Relaxed structures: Zr3VO8

In Zr3VO8, every V atom was replaced by Ti, Sn or Hf. Each began in the structure of Zr3VO8, and the atoms and the lattice relaxed within its symmetry.

Zr3TiO8 (Pm-3m), unstable to distortion according to a learned potential, relaxed in PBEsol:
{"group": "Pm-3m", "cell": {"a": 5.0}, "sites": [["O", "8g", 0.2546, 0.2546, 0.2546], ["Ti", "1b", 0.5, 0.5, 0.5], ["Zr", "3d", 0, 0, 0.5]]}

Zr3SnO8 (Pm-3m), unstable to distortion according to a learned potential, relaxed in PBEsol:
{"group": "Pm-3m", "cell": {"a": 5.074}, "sites": [["O", "8g", 0.2502, 0.2502, 0.2502], ["Sn", "1b", 0.5, 0.5, 0.5], ["Zr", "3d", 0, 0, 0.5]]}

HfZr3O8 (Pm-3m), unstable to distortion according to a learned potential, relaxed in PBEsol:
{"group": "Pm-3m", "cell": {"a": 5.059}, "sites": [["Hf", "1b", 0.5, 0.5, 0.5], ["O", "8g", 0.2506, 0.2506, 0.2506], ["Zr", "3d", 0, 0, 0.5]]}
